Crystal record: Li7TaAs4 (C2/c)

This crystal was modelled from Li7VAs4 (C2/c) by replacing V by Ta.

Method
We optimised the atoms and lattice with plane-wave r2SCAN in VASP, keeping the symmetry. We then ran the hybrid HSE06 (VASP) on the result. For comparison we relaxed it with PBEsol (GPAW).

Computing times, on virtual CPUs of a shared server
Method | k-points | One run
r2SCAN (VASP) | 4×4×4 | not given
r2SCAN (GPAW) | 4×4×4 | 13 min on 8 CPUs
PBEsol (GPAW) | 4×4×4 | 3.9 min on 8 CPUs
rSCAN (VASP) | 4×4×4 | not given
HSE06 (VASP) | 2×2×2 | not given
One run is the wall time to compute the 24-atom cell from scratch, at fixed geometry with those k-points, plus any analysis of its bands, orbitals and charges, which differs between methods.

In r2SCAN, the conduction edge lies off the points of symmetry and was only roughly located, which at times puts the electron mass 10% or more off. In r2SCAN, the valence edge lies off the points of symmetry and was only roughly located, which at times puts the hole mass 10% or more off.

Properties
Property | r2SCAN | HSE06 | PBEsol
Band gap (eV) | 1.89 | 2.14 | 1.54
Formation energy (eV/atom) | −0.844 | n/a | −0.657
Volume per atom (Å³) | 18.55 | n/a | 18.44
Harmonic-mean electron mass (m_e) | 0.707 | n/a | 0.658
Harmonic-mean hole mass (m_e) | 1.31 | n/a | n/a

In r2SCAN the gap is indirect; the valence edge is mainly As p; the conduction edge is mainly Ta d. In GPAW, r2SCAN gives a harmonic-mean hole mass of 0.99 m_e. Local-orbital LDA in the program GPAW disagrees on the harmonic-mean hole mass, giving 0.96 m_e.

Stability
At 0 K, the machine-learned potential PET-OMat-S+D3(BJ) finds no imaginary vibration in a supercell of 48 atoms.

Structure
The crystal is monoclinic, C2/c (No. 15), with a = 13.488 Å, b = 6.111 Å, c = 12.093 Å, β = 116.7°. Its sites are Li 8f (0.2500, 0.269, 0.1247), 4e (0, 0.242, 3/4), 8f (0.2601, 0.269, 0.3799), 8f (0.0001, 0.749, 0.0080); Ta 4e (0, 0.258, 1/4); As 8f (0.3802, 0.011, 0.5722), 8f (0.1200, 0.029, 0.1922).